Computed properties of VMo2Si2C5 (P3m1)

VMo2Si2C5 was built from WMo2Si2C5 (P3m1; itself made from SiC by substitution) by replacing W by V.

Method
r2SCAN: meta-GGA DFT (VASP), gave the structure
PBEsol: plane-wave DFT (GPAW), relaxed for itself
SevenNet-l3i5: machine-learned potential, relaxed for itself

Computing times, on virtual CPUs of a shared AMD EPYC server
Method | k-points | One run
r2SCAN (VASP) | 12×12×2 | not given
PBEsol (GPAW) | 12×12×2 | 1.8 min on 4 CPUs
MVS (VASP) | 12×12×2 | not given
MS2 (GPAW) | 12×12×2 | 4.5 min on 4 CPUs
SevenNet-l3i5 | n/a | under 1 s on 1 CPU
One run is the wall time to compute the 10-atom cell from scratch, at fixed geometry with those k-points, plus any analysis of its bands, orbitals and charges, which differs between methods.

The formation energy's elemental references include diamond-cubic C. Optical values are for the mean permittivity over polarisations, from direct transitions, broadened by 0.1 eV or more, and lack excitons, local fields and phonons. They have a k-mesh of their own (16×16×4), which can leave them a few per cent off. Free electrons have Gaussian fillings of 0.2 eV here, and an assumed damping of 0.1 eV. In tests on known metals, the reflectance of orange or red light was typically 5 points off, but up to 30 in coloured ones such as copper and gold. In tests on known crystals, the index and extinction at 193 nm were typically 0.1 off, and at times 0.6. The density of states is a broadened average over interpolated bands, and can be 20% or more from the value at the Fermi level itself.

Structure
data_VMo2Si2C5
_symmetry_space_group_name_H-M 'P3m1'
_symmetry_Int_Tables_number 156
_cell_length_a 3.118
_cell_length_b 3.118
_cell_length_c 13.689
_cell_angle_alpha 90
_cell_angle_beta 90
_cell_angle_gamma 120
loop_
_atom_site_label
_atom_site_fract_x
_atom_site_fract_y
_atom_site_fract_z
C1 0 0 0.9589
C2 0.6667 0.3333 0.3348
C3 0.3333 0.6667 0.1537
C4 0 0 0.5563
C5 0.3333 0.6667 0.7386
Si1 0.6667 0.3333 0.1919
Si2 0.3333 0.6667 0.5987
Mo1 0 0 0.4022
Mo2 0 0 0.8119
V1 0.3333 0.6667 0.0031

Properties
Property | r2SCAN | PBEsol | SevenNet-l3i5
Formation energy (eV/atom) | 0.138 | 0.250 | 0.188
Volume per atom (Å³) | 11.52 | 11.40 | 11.52
Reflectance at 589 nm (%) | 40.9 | 35.9 | n/a
Refractive index at 589 nm | 2.33 | 2.58 | n/a
Extinction coefficient at 193 nm | 1.88 | 1.76 | n/a
Density of states at E_F (states/eV per atom) | 0.52 | 0.54 | n/a

It has no band gap in r2SCAN, and the states at the Fermi level are mainly Mo d and V d.

Stability
At 0 K, SevenNet-l3i5 finds it unstable, with imaginary vibration at the zone centre (down to 47i cm⁻¹). In r2SCAN it is unstable against its elements.